Relaxed structures: MgAuSb

One point defect at a time was put into strained MgAuSb: Mg vacancy; Au vacancy. The perfect cell has 24 atoms. Its lattice was held, and the atoms relaxed.

MgAuSb (I-4m2), under -2% of biaxial strain in the (001) plane, relaxed in OFR2 (VASP):
{"group": "I-4m2", "cell": {"a": 4.47, "c": 6.587}, "sites": [["Au", "2c", 0, 0.5, 0.25], ["Mg", "2b", 0, 0, 0.5], ["Sb", "2a", 0, 0, 0]]}

MgAuSb (I-4m2), under -2% of biaxial strain in the (001) plane, relaxed in optB88-vdW (SIESTA):
{"group": "I-4m2", "cell": {"a": 4.47, "c": 6.919}, "sites": [["Au", "2c", 0, 0.5, 0.25], ["Mg", "2b", 0, 0, 0.5], ["Sb", "2a", 0, 0, 0]]}

A neutral Mg vacancy in MgAuSb (I-4m2), under -2% of biaxial strain in the (001) plane, 24-atom cell, relaxed in PBEsol (VASP):
{"group": "I-4m2", "cell": {"a": 8.94, "c": 13.25}, "sites": [["Au", "8i", 0, 0.2471, 0.8772], ["Au", "8i", 0, 0.2509, 0.3743], ["Mg", "2a", 0, 0, 0], ["Mg", "4f", 0, 0.5, 0.0004], ["Mg", "8h", 0.2495, 0.2505, 0.75], ["Sb", "2c", 0, 0.5, 0.25], ["Sb", "2d", 0, 0.5, 0.75], ["Sb", "4e", 0, 0, 0.2532], ["Sb", "8g", 0.2444, 0.2444, 0.5]]}

A neutral Mg vacancy in MgAuSb (I-4m2), under -2% of biaxial strain in the (001) plane, 24-atom cell, relaxed in OFR2 (VASP):
{"group": "I-4m2", "cell": {"a": 8.94, "c": 13.173}, "sites": [["Au", "8i", 0, 0.2468, 0.877], ["Au", "8i", 0, 0.2516, 0.3743], ["Mg", "2a", 0, 0, 0], ["Mg", "4f", 0, 0.5, 0.5001], ["Mg", "8h", 0.2496, 0.2504, 0.75], ["Sb", "2c", 0, 0.5, 0.25], ["Sb", "2d", 0, 0.5, 0.75], ["Sb", "4e", 0, 0, 0.2533], ["Sb", "8g", 0.2449, 0.2449, 0.5]]}

A neutral Mg vacancy in MgAuSb (I-4m2), under -2% of biaxial strain in the (001) plane, 24-atom cell, relaxed in optB88-vdW (SIESTA):
{"group": "I-4m2", "cell": {"a": 8.94, "c": 13.837}, "sites": [["Au", "8i", 0, 0.247, 0.878], ["Au", "8i", 0, 0.2517, 0.3737], ["Mg", "2a", 0, 0, 0], ["Mg", "4f", 0, 0.5, 0.0004], ["Mg", "8h", 0.2491, 0.2509, 0.75], ["Sb", "2c", 0, 0.5, 0.25], ["Sb", "2d", 0, 0.5, 0.75], ["Sb", "4e", 0, 0, 0.252], ["Sb", "8g", 0.2432, 0.2432, 0.5]]}

A neutral Au vacancy in MgAuSb (I-4m2), under -2% of biaxial strain in the (001) plane, 24-atom cell, relaxed in PBEsol (VASP):
{"group": "I-4m2", "cell": {"a": 8.94, "c": 13.25}, "sites": [["Au", "2b", 0, 0, 0.5], ["Au", "4f", 0, 0.5, 0.0008], ["Au", "8h", 0.2498, 0.2502, 0.75], ["Mg", "8i", 0, 0.238, 0.1183], ["Mg", "8i", 0, 0.2554, 0.6273], ["Sb", "8i", 0, 0.2392, 0.8806], ["Sb", "8i", 0, 0.2499, 0.3742]]}

A neutral Au vacancy in MgAuSb (I-4m2), under -2% of biaxial strain in the (001) plane, 24-atom cell, relaxed in OFR2 (VASP):
{"group": "I-4m2", "cell": {"a": 8.94, "c": 13.173}, "sites": [["Au", "2b", 0, 0, 0.5], ["Au", "4f", 0, 0.5, 0.0011], ["Au", "8h", 0.25, 0.25, 0.25], ["Mg", "8i", 0, 0.2358, 0.1174], ["Mg", "8i", 0, 0.255, 0.6271], ["Sb", "8i", 0, 0.2398, 0.8804], ["Sb", "8i", 0, 0.2501, 0.3742]]}

A neutral Au vacancy in MgAuSb (I-4m2), under -2% of biaxial strain in the (001) plane, 24-atom cell, relaxed in optB88-vdW (SIESTA):
{"group": "I-4m2", "cell": {"a": 8.94, "c": 13.837}, "sites": [["Au", "2b", 0, 0, 0.5], ["Au", "4f", 0, 0.5, 0.0024], ["Au", "8h", 0.2455, 0.2545, 0.75], ["Mg", "8i", 0, 0.2435, 0.1232], ["Mg", "8i", 0, 0.2591, 0.6263], ["Sb", "8i", 0, 0.2337, 0.8853], ["Sb", "8i", 0, 0.2477, 0.3726]]}
